Relaxed structures: RhPtO4

Films of RhPtO4 with (010) faces were cut to different thicknesses. Each has the bulk's composition, and bare surfaces. Indices refer to the conventional cell of the ordered crystal (Cmmm). On the tetragonal axes of the simpler crystal in which Rh and Pt aren't told apart, (010) is of the type {110}. The in-plane lattice was held at the bulk's, and all atoms relaxed.

The (010) surface of RhPtO4 (Cmmm), 6.4 Å film, relaxed in PBEsol (VASP):
12
Lattice="6.3383 0 0 0 3.1279 0 0 0 18.6548" pbc="T T F"
O 0 0 6.463
O 1.98 1.564 7.594
O 4.358 1.564 7.594
Pt 0 1.564 7.675
Rh 3.169 0 7.817
O 0 0 8.922
O 3.169 0 9.732
Rh 0 0 10.838
Pt 3.169 1.564 10.98
O 1.189 1.564 11.06
O 5.149 1.564 11.06
O 3.169 0 12.192

The (010) surface of RhPtO4 (Cmmm), 9.6 Å film, relaxed in PBEsol (VASP):
18
Lattice="6.3383 0 0 0 3.1279 0 0 0 21.844" pbc="T T F"
O 0 0 6.498
O 1.977 1.564 7.578
O 4.361 1.564 7.578
Pt 0 1.564 7.713
Rh 3.169 0 7.765
O 0 0 8.961
O 3.169 0 9.668
Rh 0 0 10.922
O 1.207 1.564 10.922
Pt 3.169 1.564 10.922
O 5.132 1.564 10.922
O 3.169 0 12.176
O 0 0 12.883
Rh 3.169 0 14.079
Pt 0 1.564 14.131
O 1.977 1.564 14.266
O 4.361 1.564 14.266
O 0 0 15.346

The (010) surface of RhPtO4 (Cmmm), 12.8 Å film, relaxed in PBEsol (VASP):
24
Lattice="6.3383 0 0 0 3.1279 0 0 0 25.0333" pbc="T T F"
O 0 0 6.477
O 1.981 1.564 7.574
O 4.358 1.564 7.574
Pt 0 1.564 7.689
Rh 3.169 0 7.783
O 0 0 8.933
O 3.169 0 9.7
Rh 0 0 10.891
O 1.207 1.564 10.901
O 5.131 1.564 10.901
Pt 3.169 1.564 10.956
O 3.169 0 12.193
O 0 0 12.841
Rh 3.169 0 14.142
Pt 0 1.564 14.077
O 1.962 1.564 14.132
O 4.376 1.564 14.132
O 0 0 15.333
O 3.169 0 16.1
Rh 0 0 17.25
Pt 3.169 1.564 17.344
O 1.189 1.564 17.459
O 5.15 1.564 17.459
O 3.169 0 18.557
